Tetragonal SrMgLaIn from first principles

The starting structure is a calculated one from the Alexandria database (agm005187807).

How was it computed?
Our DFT code relaxed the cell in r2SCAN, with our DFT code's soft PAW datasets, plane waves to 500 eV, Gaussian smearing of 0.1 eV. A copy was also relaxed with the hybrid HSE06 (our DFT code).

Computing times, on virtual CPUs of a shared AMD EPYC server
Method | k-points | One run
r2SCAN (our DFT code) | 9×9×5 | 35 s on 1 CPU
r2SCAN (VASP) | 9×9×5 | not given
SCAN+rVV10 (VASP) | 9×9×5 | not given
LAK (VASP) | 9×9×5 | not given
HSE06 (our DFT code) | 7×7×4 | 85 s on 2 CPUs
One run is the wall time to compute the 4-atom cell from scratch, at fixed geometry with those k-points, plus any analysis of its bands, orbitals and charges, which differs between methods.

The plasma energy is the unscreened one, from the bands' slopes on the Fermi surface, which was sampled on a fine grid of its own, and not on the k-mesh. It is not the plasmon's energy, which is shifted by transitions between bands. Among metals that have been measured, Drude fits to optical data mostly come within 10% of such values for simple and noble metals. They are up to about 40% lower for transition metals and their compounds, and lower still for strongly correlated ones. The mean over directions is a root mean square. The product ρλ of resistivity and mean free path follows from the Fermi surface alone, which was sampled on a fine grid of its own, and not on the k-mesh. It assumes one mean free path λ for all electrons, and gives neither ρ nor λ by itself. The smaller it is, the less resistivity a thin film's or wire's surfaces add. As a guide to real films it is rough: among metals that have been measured, fits to resistivity against thickness match it for some, and are larger for most, at times tenfold. The mean over directions is a harmonic one. HSE06 tends to make a metal's bands too wide and its moments too large, so a GGA is often nearer to measurement.

Where are the atoms?
The crystal is tetragonal (P4mm). Its primitive cell in extended XYZ format, in Å:
4
Lattice="4.0306 0 0 0 4.0306 0 0 0 8.1804" pbc="T T T"
Mg 2.015 2.015 5.978
Sr 0 0 0.023
In 2.015 2.015 2.117
La 0 0 3.973

What does the calculation predict?
Property | Method and value
Formation energy (eV/atom) | r2SCAN gives −0.341, HSE06 gives −0.328
Volume per atom (Å³) | r2SCAN gives 33.22, HSE06 gives 33.20
Drude plasma energy (mean over directions), in eV | r2SCAN gives 2.75
Resistivity times mean free path, ρλ (mean over directions), in 10⁻¹⁶ Ω m² | r2SCAN gives 27.1

It has no band gap in r2SCAN. It has none in HSE06 either.

What is known of its stability?
At 0 K, PBEsol in our DFT code finds an imaginary vibration in a supercell of 288 atoms, which may only come from too few k-points, though HSE06 finds no imaginary vibration at the zone centre.